Relaxed structures: CdSnP2

In CdSnP2, one Sn atom in 10 was replaced by Ga or Ge. All runs used one cell of 40 atoms, in which the atoms and the lattice relaxed.

CdSnP2 (I-42d), relaxed in GAM (VASP):
{"group": "I-42d", "cell": {"a": 6.003, "c": 11.681}, "sites": [["Cd", "4a", 0, 0, 0], ["P", "8d", 0.2358, 0.25, 0.625], ["Sn", "4b", 0, 0, 0.5]]}

CdSnP2 (I-42d), relaxed in r2SCAN+D3(BJ) (our DFT code):
{"group": "I-42d", "cell": {"a": 5.902, "c": 11.539}, "sites": [["Cd", "4a", 0, 0, 0], ["P", "8d", 0.2427, 0.25, 0.625], ["Sn", "4b", 0, 0, 0.5]]}

CdSnP2 (I-42d), relaxed in LDA (SIESTA):
{"group": "I-42d", "cell": {"a": 5.834, "c": 11.512}, "sites": [["Cd", "4a", 0, 0, 0], ["P", "8d", 0.2498, 0.25, 0.125], ["Sn", "4b", 0, 0, 0.5]]}

Ga substituting for Sn in CdSnP2 (I-42d), 1 in 10, relaxed in r2SCAN (our DFT code):
{"group": "I-4", "cell": {"a": 13.209, "c": 11.541}, "sites": [["Cd", "2b", 0, 0, 0.5], ["Cd", "2d", 0, 0.5, 0.75], ["Cd", "8g", 0.0969, 0.1989, 0.2457], ["Cd", "8g", 0.0999, 0.7036, 0.0019], ["Ga", "2a", 0, 0, 0], ["P", "8g", 0.0486, 0.3508, 0.3746], ["P", "8g", 0.049, 0.8475, 0.6263], ["P", "8g", 0.0492, 0.8605, 0.1175], ["P", "8g", 0.0524, 0.3484, 0.8754], ["P", "8g", 0.2463, 0.7521, 0.374], ["Sn", "2c", 0, 0.5, 0.25], ["Sn", "8g", 0.0994, 0.7001, 0.5], ["Sn", "8g", 0.1001, 0.1968, 0.7534]]}

Ga substituting for Sn in CdSnP2 (I-42d), 1 in 10, relaxed in PBEsol (our DFT code):
{"group": "I-4", "cell": {"a": 13.106, "c": 11.505}, "sites": [["Cd", "2b", 0, 0, 0.5], ["Cd", "2d", 0, 0.5, 0.75], ["Cd", "8g", 0.0969, 0.1991, 0.2458], ["Cd", "8g", 0.0998, 0.7034, 0.0019], ["Ga", "2a", 0, 0, 0], ["P", "8g", 0.0483, 0.8593, 0.1172], ["P", "8g", 0.0498, 0.849, 0.6263], ["P", "8g", 0.05, 0.3501, 0.3746], ["P", "8g", 0.0509, 0.349, 0.8753], ["P", "8g", 0.2478, 0.7514, 0.374], ["Sn", "2c", 0, 0.5, 0.25], ["Sn", "8g", 0.0995, 0.7001, 0.5001], ["Sn", "8g", 0.1002, 0.1967, 0.7534]]}

Ga substituting for Sn in CdSnP2 (I-42d), 1 in 10, relaxed in GAM (VASP):
{"group": "I-4", "cell": {"a": 13.373, "c": 11.637}, "sites": [["Cd", "2b", 0, 0, 0.5], ["Cd", "2d", 0, 0.5, 0.75], ["Cd", "8g", 0.0971, 0.1987, 0.2462], ["Cd", "8g", 0.0996, 0.7036, 0.002], ["Ga", "2a", 0, 0, 0], ["P", "8g", 0.0457, 0.3522, 0.3747], ["P", "8g", 0.0474, 0.8448, 0.626], ["P", "8g", 0.051, 0.8616, 0.1192], ["P", "8g", 0.0551, 0.3471, 0.8752], ["P", "8g", 0.244, 0.753, 0.3744], ["Sn", "2c", 0, 0.5, 0.25], ["Sn", "8g", 0.0996, 0.7001, 0.5001], ["Sn", "8g", 0.1004, 0.1973, 0.7527]]}

Ga substituting for Sn in CdSnP2 (I-42d), 1 in 10, relaxed in r2SCAN+D3(BJ) (our DFT code):
{"group": "I-4", "cell": {"a": 13.142, "c": 11.481}, "sites": [["Cd", "2b", 0, 0, 0.5], ["Cd", "2d", 0, 0.5, 0.75], ["Cd", "8g", 0.0969, 0.199, 0.2456], ["Cd", "8g", 0.0999, 0.7036, 0.0019], ["Ga", "2a", 0, 0, 0], ["P", "8g", 0.0488, 0.3507, 0.3746], ["P", "8g", 0.049, 0.8604, 0.1174], ["P", "8g", 0.0491, 0.8477, 0.6263], ["P", "8g", 0.0522, 0.3485, 0.8754], ["P", "8g", 0.2465, 0.7521, 0.3739], ["Sn", "2c", 0, 0.5, 0.25], ["Sn", "8g", 0.0994, 0.7001, 0.5], ["Sn", "8g", 0.1001, 0.1968, 0.7534]]}

Ga substituting for Sn in CdSnP2 (I-42d), 1 in 10, relaxed in HSE06 (our DFT code):
{"group": "I-4", "cell": {"a": 13.222, "c": 11.528}, "sites": [["Cd", "2b", 0, 0, 0.5], ["Cd", "2d", 0, 0.5, 0.75], ["Cd", "8g", 0.097, 0.199, 0.246], ["Cd", "8g", 0.0997, 0.7033, 0.0019], ["Ga", "2a", 0, 0, 0], ["P", "8g", 0.0478, 0.3512, 0.3747], ["P", "8g", 0.0485, 0.8469, 0.6262], ["P", "8g", 0.0496, 0.8604, 0.1181], ["P", "8g", 0.053, 0.3481, 0.8753], ["P", "8g", 0.2459, 0.7523, 0.3742], ["Sn", "2c", 0, 0.5, 0.25], ["Sn", "8g", 0.0996, 0.7001, 0.5], ["Sn", "8g", 0.1003, 0.1969, 0.7531]]}

Ga substituting for Sn in CdSnP2 (I-42d), 1 in 10, relaxed in LDA (SIESTA):
{"group": "I-4", "cell": {"a": 12.991, "c": 11.452}, "sites": [["Cd", "2b", 0, 0, 0.5], ["Cd", "2d", 0, 0.5, 0.75], ["Cd", "8g", 0.097, 0.1993, 0.2459], ["Cd", "8g", 0.0999, 0.7031, 0.0019], ["Ga", "2a", 0, 0, 0], ["P", "8g", 0.0472, 0.8579, 0.1168], ["P", "8g", 0.0492, 0.3497, 0.8753], ["P", "8g", 0.0506, 0.8507, 0.6264], ["P", "8g", 0.0516, 0.3492, 0.3745], ["P", "8g", 0.2493, 0.2495, 0.626], ["Sn", "2c", 0, 0.5, 0.25], ["Sn", "8g", 0.0995, 0.7001, 0.5002], ["Sn", "8g", 0.1002, 0.1964, 0.7535]]}

Ge substituting for Sn in CdSnP2 (I-42d), 1 in 10, relaxed in r2SCAN (our DFT code):
{"group": "I-4", "cell": {"a": 13.222, "c": 11.528}, "sites": [["Cd", "2b", 0, 0, 0.5], ["Cd", "2d", 0, 0.5, 0.75], ["Cd", "8g", 0.0987, 0.1986, 0.2453], ["Cd", "8g", 0.1012, 0.7024, 0.9993], ["Ge", "2a", 0, 0, 0], ["P", "8g", 0.0487, 0.8614, 0.1156], ["P", "8g", 0.049, 0.3505, 0.3734], ["P", "8g", 0.0491, 0.8476, 0.6261], ["P", "8g", 0.0527, 0.3489, 0.8763], ["P", "8g", 0.2441, 0.7532, 0.3728], ["Sn", "2c", 0, 0.5, 0.25], ["Sn", "8g", 0.0981, 0.1978, 0.754], ["Sn", "8g", 0.0983, 0.7004, 0.4995]]}

Ge substituting for Sn in CdSnP2 (I-42d), 1 in 10, relaxed in PBEsol (our DFT code):
{"group": "I-4", "cell": {"a": 13.119, "c": 11.497}, "sites": [["Cd", "2b", 0, 0, 0.5], ["Cd", "2d", 0, 0.5, 0.75], ["Cd", "8g", 0.0986, 0.1986, 0.2453], ["Cd", "8g", 0.1012, 0.7025, 0.9995], ["Ge", "2a", 0, 0, 0], ["P", "8g", 0.0481, 0.86, 0.1157], ["P", "8g", 0.0498, 0.849, 0.6261], ["P", "8g", 0.0506, 0.3497, 0.3734], ["P", "8g", 0.0512, 0.3496, 0.8763], ["P", "8g", 0.2456, 0.7524, 0.3729], ["Sn", "2c", 0, 0.5, 0.25], ["Sn", "8g", 0.0981, 0.1978, 0.7539], ["Sn", "8g", 0.0983, 0.7003, 0.4995]]}

Ge substituting for Sn in CdSnP2 (I-42d), 1 in 10, relaxed in GAM (VASP):
{"group": "I-4", "cell": {"a": 13.381, "c": 11.612}, "sites": [["Cd", "2b", 0, 0, 0.5], ["Cd", "2d", 0, 0.5, 0.75], ["Cd", "8g", 0.0993, 0.1987, 0.2462], ["Cd", "8g", 0.1007, 0.702, 0.999], ["Ge", "2a", 0, 0, 0], ["P", "8g", 0.0461, 0.3519, 0.3737], ["P", "8g", 0.0477, 0.845, 0.6258], ["P", "8g", 0.05, 0.8635, 0.1163], ["P", "8g", 0.0555, 0.3476, 0.876], ["P", "8g", 0.242, 0.7544, 0.3729], ["Sn", "2c", 0, 0.5, 0.25], ["Sn", "8g", 0.0981, 0.1979, 0.7537], ["Sn", "8g", 0.0987, 0.7004, 0.4994]]}

Ge substituting for Sn in CdSnP2 (I-42d), 1 in 10, relaxed in r2SCAN+D3(BJ) (our DFT code):
{"group": "I-4", "cell": {"a": 13.155, "c": 11.468}, "sites": [["Cd", "2b", 0, 0, 0.5], ["Cd", "2d", 0, 0.5, 0.75], ["Cd", "8g", 0.0985, 0.1986, 0.2452], ["Cd", "8g", 0.1014, 0.7024, 0.9994], ["Ge", "2a", 0, 0, 0], ["P", "8g", 0.0487, 0.8613, 0.1155], ["P", "8g", 0.0493, 0.8478, 0.6262], ["P", "8g", 0.0493, 0.3503, 0.3734], ["P", "8g", 0.0525, 0.349, 0.8764], ["P", "8g", 0.2442, 0.7532, 0.3727], ["Sn", "2c", 0, 0.5, 0.25], ["Sn", "8g", 0.098, 0.1978, 0.7541], ["Sn", "8g", 0.0983, 0.7004, 0.4995]]}

Ge substituting for Sn in CdSnP2 (I-42d), 1 in 10, relaxed in HSE06 (our DFT code):
{"group": "I-4", "cell": {"a": 13.226, "c": 11.518}, "sites": [["Cd", "2b", 0, 0, 0.5], ["Cd", "2d", 0, 0.5, 0.75], ["Cd", "8g", 0.0988, 0.1986, 0.2456], ["Cd", "8g", 0.1011, 0.7023, 0.9992], ["Ge", "2a", 0, 0, 0], ["P", "8g", 0.0484, 0.3508, 0.3735], ["P", "8g", 0.0488, 0.847, 0.626], ["P", "8g", 0.0491, 0.8617, 0.1159], ["P", "8g", 0.0533, 0.3487, 0.8762], ["P", "8g", 0.2437, 0.7534, 0.3728], ["Sn", "2c", 0, 0.5, 0.25], ["Sn", "8g", 0.0981, 0.1978, 0.7539], ["Sn", "8g", 0.0984, 0.7004, 0.4995]]}

Ge substituting for Sn in CdSnP2 (I-42d), 1 in 10, relaxed in LDA (SIESTA):
{"group": "I-4", "cell": {"a": 13.002, "c": 11.451}, "sites": [["Cd", "2b", 0, 0, 0.5], ["Cd", "2d", 0, 0.5, 0.75], ["Cd", "8g", 0.0986, 0.1986, 0.2456], ["Cd", "8g", 0.1013, 0.7023, 0.9998], ["Ge", "2a", 0, 0, 0], ["P", "8g", 0.0473, 0.8581, 0.116], ["P", "8g", 0.0493, 0.3504, 0.8762], ["P", "8g", 0.0507, 0.8506, 0.626], ["P", "8g", 0.0521, 0.3489, 0.3734], ["P", "8g", 0.2474, 0.7515, 0.3731], ["Sn", "2c", 0, 0.5, 0.25], ["Sn", "8g", 0.0982, 0.1978, 0.7537], ["Sn", "8g", 0.0984, 0.7001, 0.4996]]}
